Tetragonal NbZrCSi from first principles

This crystal was modelled from HfZrCSi (P4/mmm; itself made from HfZrC2 by substitution) by replacing Hf by Nb.

How was it computed?
r2SCAN: meta-GGA DFT (VASP), gave the structure
PBEsol: plane-wave DFT (VASP), relaxed for itself
PET-OMat-S: machine-learned potential, relaxed for itself
LAK: meta-GGA DFT (VASP), relaxed for itself

Computing times, on virtual CPUs of a shared Intel Xeon server
Method | k-points | One run
r2SCAN (VASP) | 11×11×8 | not given
r2SCAN (GPAW) | 11×11×8 | 2.5 min on 2 CPUs
PBEsol (VASP) | 11×11×8 | not given
LAK (VASP) | 11×11×8 | not given
PET-OMat-S | n/a | under 1 s on 1 CPU
One run is the wall time to compute the 4-atom cell from scratch, at fixed geometry with those k-points, plus any analysis of its bands, orbitals and charges, which differs between methods.

A machine-learned potential finds that this structure, once disturbed, distorts and gains at least 41 meV per atom. The formation energy's elemental references include diamond-cubic C. The density of states is a broadened average over interpolated bands, and can be 20% or more from the value at the Fermi level itself.

What does the calculation predict?
Property | Method and value
Formation energy (eV/atom) | r2SCAN gives −0.354, PBEsol gives −0.304, PET-OMat-S gives −0.292, LAK gives −0.273
Volume per atom (Å³) | r2SCAN gives 15.12, PBEsol gives 14.75, PET-OMat-S gives 15.23, LAK gives 15.55
Bulk modulus (GPa) | PBEsol gives 184, PET-OMat-S gives 166
Density of states at E_F (states/eV per atom) | r2SCAN gives 0.43, PBEsol gives 0.45, LAK gives 0.43
Shear modulus (GPa) | PBEsol gives 98, PET-OMat-S gives 95
Debye temperature from elasticity (K) | PBEsol gives 532, PET-OMat-S gives 526
Highest phonon at Γ (cm⁻¹) | PBEsol gives 500, PET-OMat-S gives 472

It has no band gap in r2SCAN, and the states at the Fermi level are mainly Nb d and Zr d.

What is known of its stability?
At 0 K, PBEsol finds it unstable, with imaginary vibration at the zone centre (down to 86i cm⁻¹).

Where are the atoms?
The crystal is tetragonal, P4/mmm (No. 123), with a = 3.474 Å, c = 5.012 Å. Its sites are C 1b (0, 0, 1/2); Si 1c (1/2, 1/2, 0); Zr 1d (1/2, 1/2, 1/2); Nb 1a (0, 0, 0).